Cu2ZnVS4 (I-42m)

This crystal was derived from Cu2ZnSnS4 (I-4) by rearranging the Cu and Sn atoms into a pattern of space group I-42m, then replacing Sn by V.

r2SCAN: meta-GGA DFT (VASP), gave the structure
PBEsol: plane-wave DFT (Quantum ESPRESSO), relaxed for itself
PET-OMat-S: machine-learned potential, relaxed for itself

Computing times, on virtual CPUs of a shared Intel Xeon server
Method | k-points | One run
r2SCAN (VASP) | 9×9×9 | not given
r2SCAN (GPAW) | 9×9×9 | 28 min on 8 CPUs
PBEsol (Quantum ESPRESSO) | 9×9×9 | not given
HSE06 (VASP) | 5×5×5 | not given
PET-OMat-S | n/a | under 1 s on 1 CPU
PBEsol+DMFT (w2dynamics) | 8×8×8 | not given
One run is the wall time to compute the 8-atom cell from scratch, at fixed geometry with those k-points, plus any analysis of its bands, orbitals and charges, which differs between methods. DMFT's k-points and times are for primitive cells, which can have fewer atoms, and one run covers its bands and all the iterations of its loop.

r2SCAN tends to overstate a metal's moments. The formation energy's elemental references include the S8 molecule. The density of states is a broadened average over interpolated bands, and can be 20% or more from the value at the Fermi level itself. The spins were started parallel, and another order may lie lower.

The crystal is tetragonal, I-42m (No. 121), with a = 5.318 Å, c = 10.428 Å. Its sites are S 8i (0.243, 0.243, 0.3742); V 2b (0, 0, 1/2); Cu 4d (0, 1/2, 1/4); Zn 2a (0, 0, 0).

Property | r2SCAN | PBEsol | PET-OMat-S
Formation energy (eV/atom) | −0.746 | n/a | −0.573
Spin moment per atom (μB) | 0.13 | 0.12 | n/a
Volume per atom (Å³) | 18.43 | 17.90 | 18.78
Bulk modulus (GPa) | n/a | n/a | 77
Density of states at E_F (states/eV per atom) | 0.30 | 0.34 | n/a

It has no band gap in r2SCAN, and the states at the Fermi level are mainly V d and Cu d. Dynamical mean-field theory (PBEsol+DMFT in w2dynamics; U = 4.9 eV and J = 0.64 eV on V d; a static U of 3 eV on S p) describes the paramagnet at 600 K. Such results depend on U and J, and some true Mott insulators stay metals. The paramagnet is a metal whose quasiparticles are damped, so its mass enhancement is rough. It has a mass enhancement of 2.2 and unscreened d moments of up to 1.2 μB.

At 0 K, PET-OMat-S finds no imaginary vibration in a supercell of 64 atoms.